Crystal record: PbZnTe2 (P-4m2)

PbZnTe2 was derived from HgZnTe2 (P-4m2; itself made from HgTe by substitution) by replacing Hg by Pb.

The geometry is from PBEsol (GPAW, 550 eV cutoff) under symmetry constraints. Single-point runs followed with G0W0@PBE (VASP). Values from the machine-learned potential PET-MAD-S 1.6+D3(BJ) and SCAN (VASP) follow a separate relaxation.

Computing times, on virtual CPUs of a shared server
Method | k-points | One run
PBEsol (GPAW) | 6×6×5 | 67 s on 2 CPUs
SCAN (VASP) | 6×6×5 | not given
G0W0@PBE (VASP) | 3×3×2 | not given
PET-MAD-S 1.6+D3(BJ) | n/a | under 1 s on 1 CPU
One run is the wall time to compute the 4-atom cell from scratch, at fixed geometry with those k-points, plus any analysis of its bands, orbitals and charges, which differs between methods.

A machine-learned potential finds that this structure, once disturbed, distorts and gains at least 66 meV per atom. The G0W0@PBE k-mesh misses a band edge, which was reached by a step of 0.52 eV along the PBEsol bands. Spin-orbit coupling is left out of the properties listed below, though the crystal holds Pb and Te.

The crystal is tetragonal (P-4m2). Its primitive cell in JSON:
{"lattice_angstrom": [[4.484, 0.0, 0.0], [0.0, 4.484, 0.0], [0.0, 0.0, 7.1255]], "species": ["Zn", "Te", "Te", "Pb"], "fractional": [[0.5, 0.5, 0.5], [0.0, 0.5, 0.6991], [0.5, 0.0, 0.3009], [0.0, 0.0, 0.0]]}

Zn has 4 Te at 2.65 Å.

Property | Method and value
Band gap (eV) | PBEsol gives 0.15, G0W0@PBE gives 0.69, SCAN gives 0.30
Formation energy (eV/atom) | PBEsol gives −0.176, PET-MAD-S 1.6+D3(BJ) gives −0.325, SCAN gives −0.251
Volume per atom (Å³) | PBEsol gives 35.82, PET-MAD-S 1.6+D3(BJ) gives 36.51, SCAN gives 36.51
Harmonic-mean electron mass (m_e) | SCAN gives 0.232
Harmonic-mean hole mass (m_e) | SCAN gives 0.40
Highest TO phonon at Γ (cm⁻¹) | PBEsol gives 158, PET-MAD-S 1.6+D3(BJ) gives 162

At 0 K, PBEsol finds it unstable against strain.